Relaxed structures: YNbB4

In YNbB4, one Nb atom in 4 was replaced by Hf or Ta. All runs used one cell of 24 atoms, in which the atoms and the lattice relaxed.

Hf substituting for Nb in YNbB4 (Pmmm), 1 in 4, relaxed in PBEsol (GPAW):
{"group": "Fmmm", "cell": {"a": 7.086, "b": 11.063, "c": 12.636}, "sites": [["B", "16k", 0.25, 0.1599, 0.25], ["B", "16o", 0.2493, 0.161, 0.5], ["B", "32p", 0.2493, 0.0799, 0.3745], ["Hf", "4a", 0, 0, 0], ["Nb", "4b", 0, 0, 0.5], ["Nb", "8i", 0, 0, 0.2501], ["Y", "16m", 0, 0.2496, 0.3746]]}

Ta substituting for Nb in YNbB4 (Pmmm), 1 in 4, relaxed in PBEsol (GPAW):
{"group": "Fmmm", "cell": {"a": 7.033, "b": 11.034, "c": 12.599}, "sites": [["B", "16k", 0.25, 0.1603, 0.25], ["B", "16o", 0.2494, 0.1601, 0], ["B", "32p", 0.2494, 0.0797, 0.1249], ["Nb", "4b", 0, 0, 0.5], ["Nb", "8i", 0, 0, 0.2499], ["Ta", "4a", 0, 0, 0], ["Y", "16m", 0, 0.2497, 0.375]]}
